Relaxed structures: Zr5S2Se8

In Zr5S2Se8, one S atom in 4 was replaced by As, Sb or Bi. All runs used one cell of 30 atoms, in which the atoms and the lattice relaxed.

Zr5S2Se8 (P-1), relaxed in r2SCAN+D3(BJ):
{"group": "P-1", "cell": {"a": 3.767, "b": 7.185, "c": 14.402, "alpha": 87.39, "beta": 89.99, "gamma": 74.82}, "sites": [["S", "2i", 0.2761, 0.4481, 0.7211], ["Se", "2i", 0.0636, 0.8732, 0.1144], ["Se", "2i", 0.1363, 0.727, 0.4837], ["Se", "2i", 0.3354, 0.3287, 0.0847], ["Se", "2i", 0.4635, 0.0734, 0.3155], ["Zr", "1f", 0.5, 0, 0.5], ["Zr", "2i", 0.1013, 0.7975, 0.2991], ["Zr", "2i", 0.2998, 0.4001, 0.8984]]}

Zr5S2Se8 (P-1), relaxed in rVV10:
{"group": "P-1", "cell": {"a": 3.805, "b": 7.204, "c": 14.506, "alpha": 86.98, "beta": 89.98, "gamma": 74.73}, "sites": [["S", "2i", 0.2747, 0.4511, 0.7201], ["Se", "2i", 0.0622, 0.8763, 0.1136], ["Se", "2i", 0.1382, 0.7228, 0.4851], ["Se", "2i", 0.3375, 0.3243, 0.0855], ["Se", "2i", 0.4619, 0.0769, 0.3145], ["Zr", "1f", 0.5, 0, 0.5], ["Zr", "2i", 0.1019, 0.7962, 0.2995], ["Zr", "2i", 0.2995, 0.401, 0.898]]}

As substituting for S in Zr5S2Se8 (P-1), 1 in 4, relaxed in r2SCAN+D3(BJ):
30
Lattice="-6.8608 1.8662 0.1287 0.0233 7.5483 0.0121 0.6133 3.7532 -14.371" pbc="T T T"
Se -1.666 5.614 -13.127
Se -1.653 9.407 -13.118
Zr -3.555 7.517 -12.823
Zr -3.528 11.29 -12.815
Se -5.456 5.634 -12.617
Se -5.437 9.409 -12.602
S -3.309 3.749 -10.296
As -3.144 7.498 -10.199
Zr -5.028 5.633 -9.97
Zr -4.988 9.401 -9.95
Se -0.077 5.679 -9.829
Se -0.084 9.412 -9.816
Se -4.668 5.623 -7.298
Se -4.649 9.405 -7.274
Zr 0.327 9.424 -7.185
Zr -6.538 7.519 -7.038
Se -1.596 3.775 -6.93
Se -1.585 7.538 -6.931
Se -6.174 3.738 -4.397
Se -6.159 7.513 -4.39
Zr -1.223 3.76 -4.286
Zr -1.215 7.542 -4.271
S -2.926 5.656 -3.965
S -2.915 9.428 -3.962
Se -0.795 3.758 -1.625
Se -0.781 7.533 -1.622
Zr -2.705 1.879 -1.415
Zr -2.689 5.648 -1.415
Se -4.571 3.768 -1.152
Se -4.564 7.541 -1.129

As substituting for S in Zr5S2Se8 (P-1), 1 in 4, relaxed in rVV10:
30
Lattice="-6.8899 1.8767 0.1417 0.0321 7.6226 0.0164 0.6431 3.7828 -14.4954" pbc="T T T"
Se -1.628 5.656 -13.231
Se -1.612 9.486 -13.22
Zr -3.546 7.581 -12.918
Zr -3.511 11.39 -12.909
Se -5.482 5.679 -12.725
Se -5.458 9.492 -12.709
S -3.292 3.772 -10.375
As -3.104 7.559 -10.264
Zr -5.023 5.681 -10.046
Zr -4.979 9.48 -10.023
Se -0.076 5.734 -9.916
Se -0.078 9.504 -9.904
Se -4.643 5.665 -7.341
Se -4.618 9.486 -7.312
Zr -6.539 7.581 -7.08
Zr -6.532 11.389 -7.105
Se -1.606 3.812 -6.996
Se -1.589 7.609 -6.994
Se -6.167 3.762 -4.412
Se -6.146 7.573 -4.402
Zr -1.22 3.791 -4.324
Zr -1.209 7.614 -4.304
S -2.939 5.71 -4.001
S -2.924 9.519 -3.996
Se -0.776 3.79 -1.625
Se -0.757 7.601 -1.621
Zr -2.722 1.894 -1.428
Zr -2.7 5.698 -1.429
Se -4.616 3.802 -1.162
Se -4.602 7.613 -1.137

Sb substituting for S in Zr5S2Se8 (P-1), 1 in 4, relaxed in r2SCAN+D3(BJ):
30
Lattice="-6.88 1.8319 0.1017 0.062 7.5522 0.0304 0.5677 3.7231 -14.4436" pbc="T T T"
Se -1.741 5.563 -13.222
Se -1.709 9.347 -13.205
Zr -3.653 7.469 -12.999
Zr -3.563 11.24 -12.914
Se -5.534 5.595 -12.696
Se -5.482 9.365 -12.65
S -3.373 3.712 -10.396
Sb -2.937 7.395 -10.167
Zr -5.144 5.538 -10.055
Zr -5.027 9.403 -9.994
Se -0.086 5.714 -9.857
Se -0.106 9.387 -9.817
Se -4.699 5.569 -7.384
Se -4.644 9.356 -7.327
Zr -6.581 3.697 -7.091
Zr -6.534 7.472 -7.054
Se -1.592 3.775 -6.951
Se -1.559 7.532 -6.931
Se -6.198 3.683 -4.443
Se -6.163 7.457 -4.424
Zr -1.23 3.746 -4.302
Zr -1.197 7.53 -4.268
S -2.948 1.87 -4.002
S -2.916 5.653 -3.984
Se -0.803 3.736 -1.643
Se -0.767 7.513 -1.624
Zr -2.718 1.861 -1.437
Zr -2.681 5.636 -1.431
Se -4.584 3.76 -1.209
Se -4.557 7.534 -1.14

Sb substituting for S in Zr5S2Se8 (P-1), 1 in 4, relaxed in rVV10:
30
Lattice="-6.931 1.8575 0.1158 0.0542 7.6266 0.0262 0.5979 3.7674 -14.5517" pbc="T T T"
Se -1.72 5.632 -13.306
Se -1.693 9.451 -13.29
Zr -3.677 7.555 -13.096
Zr -3.574 11.361 -13.008
Se -5.58 5.66 -12.793
Se -5.533 9.469 -12.753
S -3.373 3.758 -10.464
Sb -2.931 7.489 -10.232
Zr -5.161 5.604 -10.122
Zr -5.057 9.509 -10.065
Se -0.083 5.764 -9.937
Se -0.115 9.487 -9.899
Se -4.691 5.636 -7.416
Se -4.642 9.461 -7.363
Zr -6.602 3.743 -7.125
Zr -6.558 7.556 -7.085
Se -1.603 3.816 -7.014
Se -1.57 7.608 -6.995
Se -6.214 3.733 -4.443
Se -6.182 7.543 -4.427
Zr -1.235 3.785 -4.337
Zr -1.21 7.61 -4.299
S -2.942 5.711 -4.022
S -2.915 9.518 -4.013
Se -0.798 3.779 -1.638
Se -0.764 7.591 -1.621
Zr -2.744 1.884 -1.446
Zr -2.71 5.695 -1.447
Se -4.646 3.798 -1.228
Se -4.621 7.611 -1.16

Bi substituting for S in Zr5S2Se8 (P-1), 1 in 4, relaxed in r2SCAN+D3(BJ):
30
Lattice="-6.9918 1.8744 0.0633 0.006 7.5195 0.0034 0.4822 3.7538 -14.4601" pbc="T T T"
Se -1.924 5.633 -13.247
Se -1.921 9.383 -13.244
Zr -3.889 7.51 -13.092
Zr -3.78 11.268 -12.985
Se -5.731 5.624 -12.75
Se -5.723 9.396 -12.732
S -3.522 3.766 -10.437
Bi -2.997 7.493 -10.2
Zr -5.336 5.587 -10.105
Zr -5.293 9.432 -10.084
Se -0.168 5.658 -9.859
Se -0.219 9.381 -9.847
Se -4.825 5.629 -7.441
Se -4.814 9.392 -7.422
Zr -6.703 3.754 -7.114
Zr -6.695 7.513 -7.106
Se -1.632 3.763 -6.962
Se -1.622 7.516 -6.952
Se -6.324 3.754 -4.476
Se -6.321 7.507 -4.474
Zr -1.27 3.755 -4.312
Zr -1.267 7.519 -4.289
S -2.98 5.643 -4.019
S -2.976 9.394 -4.018
Se -0.869 3.756 -1.648
Se -0.858 7.515 -1.637
Zr -2.775 1.877 -1.457
Zr -2.77 5.637 -1.461
Se -4.675 3.758 -1.273
Se -4.671 7.517 -1.199

Bi substituting for S in Zr5S2Se8 (P-1), 1 in 4, relaxed in rVV10:
30
Lattice="-7.0317 1.8928 0.0763 0.0066 7.5954 0.0035 0.5111 3.7916 -14.5665" pbc="T T T"
Se -1.896 5.691 -13.329
Se -1.894 9.472 -13.325
Zr -3.905 7.586 -13.194
Zr -3.775 11.381 -13.075
Se -5.768 5.68 -12.846
Se -5.76 9.49 -12.827
S -3.516 3.804 -10.505
Bi -2.976 7.568 -10.257
Zr -5.349 5.638 -10.17
Zr -5.305 9.533 -10.148
Se -0.164 5.713 -9.937
Se -0.222 9.48 -9.921
Se -4.804 5.685 -7.473
Se -4.794 9.487 -7.453
Zr -6.713 3.793 -7.146
Zr -6.703 7.59 -7.134
Se -1.642 3.803 -7.025
Se -1.627 7.591 -7.013
Se -6.328 3.792 -4.476
Se -6.324 7.581 -4.474
Zr -1.272 3.791 -4.347
Zr -1.275 7.596 -4.318
S -3.001 5.7 -4.056
S -2.996 9.488 -4.054
Se -0.858 3.794 -1.643
Se -0.844 7.589 -1.632
Zr -2.794 1.896 -1.467
Zr -2.788 5.693 -1.476
Se -4.731 3.795 -1.29
Se -4.722 7.593 -1.214
